Relaxed structures: CoPd

Films of CoPd with (001) faces were cut to different thicknesses. Each has the bulk's composition, and bare surfaces. The in-plane lattice was held at the bulk's, and all atoms relaxed.

The (001) surface of CoPd (Fd-3m), 3.8 Å film, spin-polarized, relaxed in PBE (Quantum ESPRESSO):
8
Lattice="5.3347 0 0 0 5.3347 0 0 0 14.8832" pbc="T T F"
Pd 0 0.011 6.435
Pd 0 2.656 6.435
Co 2.667 0.039 6.729
Co 2.667 2.628 6.729
Co 1.373 1.334 8.154
Co 3.962 1.334 8.154
Pd 1.345 4.001 8.449
Pd 3.99 4.001 8.449

The (001) surface of CoPd (Fd-3m), 5.6 Å film, spin-polarized, relaxed in PBE (Quantum ESPRESSO):
12
Lattice="5.3347 0 0 0 5.3347 0 0 0 16.7665" pbc="T T F"
Pd 0 0.034 6.442
Pd 0 2.634 6.442
Co 2.667 0.191 6.692
Co 2.667 2.476 6.692
Co 1.334 1.334 8.383
Co 4.001 1.334 8.383
Pd 1.334 4.001 8.383
Pd 4.001 4.001 8.383
Co 0 0.191 10.075
Co 0 2.476 10.075
Pd 2.667 0.034 10.325
Pd 2.667 2.634 10.325

The (001) surface of CoPd (Fd-3m), 7.5 Å film, spin-polarized, relaxed in PBE (Quantum ESPRESSO):
16
Lattice="5.3347 0 0 0 5.3347 0 0 0 18.6497" pbc="T T F"
Pd 0 0.032 6.416
Pd 0 2.635 6.416
Co 2.667 0.196 6.768
Co 2.667 2.472 6.768
Co 1.223 1.334 8.366
Co 4.111 1.334 8.366
Pd 1.318 4.001 8.362
Pd 4.017 4.001 8.362
Pd 2.667 0.016 10.288
Co 0 0.11 10.284
Co 0 2.557 10.284
Pd 2.667 2.651 10.288
Co 1.138 4.001 11.882
Co 4.197 4.001 11.882
Pd 1.302 1.334 12.234
Pd 4.033 1.334 12.234
